Crystal record: GaNbCGe (R3m)

GaNbCGe was modelled from InVCGe (R3m; itself made from SiGe by substitution) by replacing In by Ga, then replacing V by Nb.

PBEsol: plane-wave DFT (VASP), gave the structure

Computing times, on virtual CPUs of a shared server
Method | k-points | One run
PBEsol (VASP) | 14×14×14 | 2.1 min on 2 CPUs
One run is the wall time to compute the 4-atom cell from scratch, at fixed geometry with those k-points, plus any analysis of its bands, orbitals and charges, which differs between methods.

A machine-learned potential finds that this structure, once disturbed, distorts and gains at least 371 meV per atom. The density of states is a broadened average over interpolated bands, and can be 20% or more from the value at the Fermi level itself. The formation energy's elemental references include diamond-cubic C. The Fermi velocity is from interpolated bands, which at times puts it 10 to 20% too low.

The crystal is trigonal (R3m). Its primitive cell in POSCAR format:
GaNbCGe
1.0
-3.2249 0 0
1.6124 -2.7928 0
1.6124 0.9309 7.1556
C Nb Ge Ga
1 1 1 1
Direct
0.2513 0.1256 0.3769
0.0706 0.0353 0.1059
0.2071 0.6036 0.8107
0.971 0.4855 0.4565

In PBEsol it is unstable against its elements.

Method | Formation energy (eV/atom) | Volume per atom (Å³) | Density of states at E_F (states/eV per atom) | Mean Fermi velocity (10⁵ m/s)
PBEsol | 0.437 | 16.11 | 0.56 | 4.0

It has no band gap in PBEsol, and the states at the Fermi level are mainly Nb d. The machine-learned potential SevenNet-l3i5 has no result, as it relaxes the crystal to another structure.